TaVGe2Si2 (Cm)

This crystal was modelled from TaWGe2Si2 (Cm; itself made from WSi2 by substitution) by replacing W by V.

How was it computed?
Structure relaxed by PBEsol in the program VASP. Relaxed separately: the machine-learned potential PET-OMAD-S.

Computing times, on virtual CPUs of a shared server
Method | k-points | One run
PBEsol (VASP) | 13×13×7 | 4.1 min on 4 CPUs
rSCAN (VASP) | 13×13×7 | 5 min on 6 CPUs
PET-OMAD-S | n/a | under 1 s on 1 CPU
One run is the wall time to compute the 6-atom cell from scratch, at fixed geometry with those k-points, plus any analysis of its bands, orbitals and charges, which differs between methods.

The density of states is a broadened average over interpolated bands, and can be 20% or more from the value at the Fermi level itself.

What does the calculation predict?
Method | Formation energy (eV/atom) | Volume per atom (Å³) | Bulk modulus (GPa) | Density of states at E_F (states/eV per atom)
PBEsol | −0.350 | 14.33 | n/a | 0.34
PET-OMAD-S | −0.345 | 14.32 | 159 | n/a

It has no band gap in PBEsol, and the states at the Fermi level are mainly V d and Ta d.

What is known of its stability?
At 0 K, PET-OMAD-S finds no imaginary vibration in a supercell of 48 atoms.

Where are the atoms?
Monoclinic, Cm (No. 8), with a = 8.760 Å, b = 3.245 Å, c = 6.510 Å, β = 111.7°
Si 2a (0.662, 0, 0.314), 2a (0.338, 0, 0.165)
Ge 2a (0.666, 0, 0.848), 2a (0.335, 0, 0.672)
Ta 2a (0.000, 0, 0.493)
V 2a (0.000, 0, 0.007)